Relaxed structures: VTaNbC3

One point defect at a time was put into VTaNbC3: V vacancy; Nb vacancy; V-on-Nb antisite. The perfect cell has 24 atoms. Its lattice was held, and the atoms relaxed.

A neutral V vacancy in VTaNbC3 (P3m1), 24-atom cell, relaxed in r2SCAN (VASP):
{"group": "P3m1", "cell": {"a": 6.212, "c": 7.53}, "sites": [["C", "1a", 0, 0, 0.5023], ["C", "1b", "1/3", "2/3", 0.8452], ["C", "1c", "2/3", "1/3", 0.1511], ["C", "3d", 0.0007, 0.5003, 0.5018], ["C", "3d", 0.1709, 0.3418, 0.1557], ["C", "3d", 0.342, 0.171, 0.8401], ["Nb", "1b", "1/3", "2/3", 0.3396], ["Nb", "3d", 0.3273, 0.1636, 0.3136], ["Ta", "1c", "2/3", "1/3", 0.6617], ["Ta", "3d", 0.1636, 0.3273, 0.686], ["V", "3d", 0.0036, 0.5018, 0.0024]]}

A neutral V vacancy in VTaNbC3 (P3m1), 24-atom cell, relaxed in PBEsol (VASP):
{"group": "P3m1", "cell": {"a": 6.171, "c": 7.476}, "sites": [["C", "1a", 0, 0, 0.5014], ["C", "1b", "1/3", "2/3", 0.8464], ["C", "1c", "2/3", "1/3", 0.1509], ["C", "3d", 0.0005, 0.5003, 0.5013], ["C", "3d", 0.1701, 0.3402, 0.154], ["C", "3d", 0.3406, 0.1703, 0.8432], ["Nb", "1b", "1/3", "2/3", 0.3372], ["Nb", "3d", 0.3282, 0.1641, 0.315], ["Ta", "1c", "2/3", "1/3", 0.6634], ["Ta", "3d", 0.1641, 0.3282, 0.6847], ["V", "3d", 0.0025, 0.5012, 0.0017]]}

A neutral Nb vacancy in VTaNbC3 (P3m1), 24-atom cell, relaxed in r2SCAN (VASP):
{"group": "P3m1", "cell": {"a": 6.212, "c": 7.53}, "sites": [["C", "1a", 0, 0, 0.8426], ["C", "1b", "1/3", "2/3", 0.1526], ["C", "1c", "2/3", "1/3", 0.4989], ["C", "3d", 0.1708, 0.3417, 0.5067], ["C", "3d", 0.3311, 0.1655, 0.154], ["C", "3d", 0.5031, 0.0063, 0.8439], ["Nb", "3d", 0.5004, 0.0008, 0.3219], ["Ta", "1b", "1/3", "2/3", 0.6935], ["Ta", "3d", 0.3268, 0.1634, 0.6642], ["V", "1c", "2/3", "1/3", 0.982], ["V", "3d", 0.1569, 0.3139, 0.0115]]}

A neutral Nb vacancy in VTaNbC3 (P3m1), 24-atom cell, relaxed in PBEsol (VASP):
{"group": "P3m1", "cell": {"a": 6.171, "c": 7.476}, "sites": [["C", "1a", 0, 0, 0.8439], ["C", "1b", "1/3", "2/3", 0.1515], ["C", "1c", "2/3", "1/3", 0.4985], ["C", "3d", 0.17, 0.34, 0.5045], ["C", "3d", 0.3298, 0.1649, 0.1544], ["C", "3d", 0.5025, 0.0049, 0.8455], ["Nb", "3d", 0.5002, 0.0004, 0.3224], ["Ta", "1b", "1/3", "2/3", 0.6906], ["Ta", "3d", 0.3279, 0.164, 0.6662], ["V", "1c", "2/3", "1/3", 0.9849], ["V", "3d", 0.1583, 0.3166, 0.0093]]}

A neutral V-on-Nb antisite in VTaNbC3 (P3m1), 24-atom cell, relaxed in r2SCAN (VASP):
{"group": "P3m1", "cell": {"a": 6.212, "c": 7.53}, "sites": [["C", "1a", 0, 0, 0.8411], ["C", "1b", "1/3", "2/3", 0.1512], ["C", "1c", "2/3", "1/3", 0.5017], ["C", "3d", 0.1653, 0.3305, 0.4985], ["C", "3d", 0.325, 0.1625, 0.1583], ["C", "3d", 0.5009, 0.0018, 0.8448], ["Nb", "3d", 0.5008, 0.0016, 0.3218], ["Ta", "1b", "1/3", "2/3", 0.6816], ["Ta", "3d", 0.3301, 0.165, 0.6716], ["V", "1a", 0, 0, 0.3281], ["V", "1c", "2/3", "1/3", 0.9916], ["V", "3d", 0.1558, 0.3116, 0.0065]]}

A neutral V-on-Nb antisite in VTaNbC3 (P3m1), 24-atom cell, relaxed in PBEsol (VASP):
{"group": "P3m1", "cell": {"a": 6.171, "c": 7.476}, "sites": [["C", "1a", 0, 0, 0.8424], ["C", "1b", "1/3", "2/3", 0.1496], ["C", "1c", "2/3", "1/3", 0.5013], ["C", "3d", 0.1649, 0.3299, 0.4975], ["C", "3d", 0.325, 0.1625, 0.1578], ["C", "3d", 0.5004, 0.0009, 0.8468], ["Nb", "3d", 0.5007, 0.0014, 0.3223], ["Ta", "1b", "1/3", "2/3", 0.6794], ["Ta", "3d", 0.3307, 0.1653, 0.6723], ["V", "1a", 0, 0, 0.3269], ["V", "1c", "2/3", "1/3", 0.9947], ["V", "3d", 0.1567, 0.3135, 0.0052]]}
